Relaxed structures: NaBr

Films of NaBr with (110) faces were cut to different thicknesses. Each has the bulk's composition, and bare surfaces. The in-plane lattice was held at the bulk's, and all atoms relaxed.

The (110) surface of NaBr (Fm-3m), 4.2 Å film, relaxed in PBEsol (VASP):
4
Lattice="4.1829 0 0 0 5.9156 0 0 0 15.0913" pbc="T T F"
Br 2.091 0 6.407
Na 2.091 2.958 6.836
Na 0 0 8.256
Br 0 2.958 8.684

The (110) surface of NaBr (Fm-3m), 8.4 Å film, relaxed in PBEsol (VASP):
8
Lattice="4.1829 0 0 0 5.9156 0 0 0 19.2739" pbc="T T F"
Br 2.091 0 6.432
Na 2.091 2.958 6.723
Na 0 0 8.418
Br 0 2.958 8.645
Br 2.091 0 10.629
Na 2.091 2.958 10.856
Na 0 0 12.551
Br 0 2.958 12.842

The (110) surface of NaBr (Fm-3m), 12.5 Å film, relaxed in PBEsol (VASP):
12
Lattice="4.1829 0 0 0 5.9156 0 0 0 23.4565" pbc="T T F"
Br 2.091 0 6.43
Na 2.091 2.958 6.685
Na 0 0 8.443
Br 0 2.958 8.613
Br 2.091 0 10.637
Na 2.091 2.958 10.754
Na 0 0 12.702
Br 0 2.958 12.819
Br 2.091 0 14.843
Na 2.091 2.958 15.014
Na 0 0 16.772
Br 0 2.958 17.026

The (110) surface of NaBr (Fm-3m), 16.7 Å film, relaxed in PBEsol (VASP):
16
Lattice="4.1829 0 0 0 5.9156 0 0 0 27.639" pbc="T T F"
Br 2.091 0 6.43
Na 2.091 2.958 6.675
Na 0 0 8.446
Br 0 2.958 8.602
Br 2.091 0 10.637
Na 2.091 2.958 10.728
Na 0 0 12.726
Br 0 2.958 12.794
Br 2.091 0 14.845
Na 2.091 2.958 14.913
Na 0 0 16.911
Br 0 2.958 17.003
Br 2.091 0 19.037
Na 2.091 2.958 19.193
Na 0 0 20.964
Br 0 2.958 21.209
